Relaxed structures: GeSiO4

Films of GeSiO4 with (110) faces were cut to different thicknesses. Each has the bulk's composition, and bare surfaces. Indices refer to the conventional cell of the ordered crystal (C2221). On the tetragonal axes of the simpler crystal in which Si and Ge aren't told apart, (110) is of the type {100}. The in-plane lattice was held at the bulk's, and all atoms relaxed.

The (110) surface of GeSiO4 (C2221), 10.0 Å film, relaxed in PBEsol (Quantum ESPRESSO):
24
Lattice="4.9943 0 0 0 7.0002 0 0 0 21.5174" pbc="T T F"
O 1.678 2.196 7.476
O 4.267 3.223 7.595
O 3.934 0.272 7.777
O 1.358 4.979 7.762
Si 0.817 3.477 8.046
Ge 3.278 1.87 8.054
Si 4.166 6.911 9.408
Ge 1.649 5.277 9.582
O 1.058 3.559 9.703
O 3.371 5.531 9.711
O 0.749 6.778 9.763
O 3.505 1.427 9.851
O 1.48 4.927 11.666
O 3.927 0.059 11.815
O 1.613 2.031 11.807
O 4.236 3.278 11.755
Ge 3.336 1.777 11.936
Si 0.818 3.411 12.109
Ge 1.707 5.37 13.463
Si 4.168 6.977 13.472
O 1.05 3.772 13.74
O 3.626 1.479 13.756
O 0.717 6.723 13.922
O 3.307 5.696 14.041
